Tetragonal HfTiCu from first principles

The starting structure is a calculated one from the Open Quantum Materials Database.

Structure relaxed by r2SCAN in our DFT code. Relaxed separately: the hybrid HSE06 (our DFT code), PBEsol (our DFT code) and the machine-learned potential PET-OMat-S.

Computing times, on virtual CPUs of a shared Intel Xeon server
Method | k-points | One run
r2SCAN (our DFT code) | 13×13×13 | 3.5 min on 1 CPU
PBEsol (our DFT code) | 13×13×13 | 1.8 min on 1 CPU
mBEEF (VASP) | 13×13×13 | not given
r2SCAN+SOC (our DFT code) | 13×13×13 | 3.3 min on 2 CPUs
HSE06 (our DFT code) | 11×11×11 | 2.5 min on 8 CPUs
PET-OMat-S | n/a | under 1 s on 1 CPU
One run is the wall time to compute the 3-atom cell from scratch, at fixed geometry with those k-points, plus any analysis of its bands, orbitals and charges, which differs between methods.

The Fermi velocity is from interpolated bands, which at times puts it 10 to 20% too low. HSE06 tends to make a metal's bands too wide and its moments too large, so a GGA is often nearer to measurement. The density of states is a broadened average over interpolated bands, and can be 20% or more from the value at the Fermi level itself.

Property | r2SCAN | HSE06 | PBEsol | PET-OMat-S
Formation energy (eV/atom) | −0.123 | −0.096 | −0.127 | −0.126
Volume per atom (Å³) | 16.85 | 17.13 | 16.44 | 17.06
Bulk modulus (GPa) | n/a | 123 | 133 | 115
Density of states at E_F (states/eV per atom) | 0.51 | 0.38 | 0.61 | n/a
Shear modulus (GPa) | n/a | 59 | 59 | 52
Debye temperature from elasticity (K) | n/a | 324 | 323 | 304
Highest phonon at Γ (cm⁻¹) | 246 | 252 | 246 | 242
Mean Fermi velocity (10⁵ m/s) | 3.5 | 4.2 | 3.4 | n/a

It has no band gap in r2SCAN. It has none in HSE06 either.

At 0 K, r2SCAN finds no imaginary vibration at the zone centre.

data_HfTiCu
_symmetry_space_group_name_H-M 'I4mm'
_symmetry_Int_Tables_number 107
_cell_length_a 3.057
_cell_length_b 3.057
_cell_length_c 10.818
_cell_angle_alpha 90
_cell_angle_beta 90
_cell_angle_gamma 90
loop_
_atom_site_label
_atom_site_fract_x
_atom_site_fract_y
_atom_site_fract_z
Ti1 0 0 0.683
Cu1 0 0 0.3255
Hf1 0 0 0.9992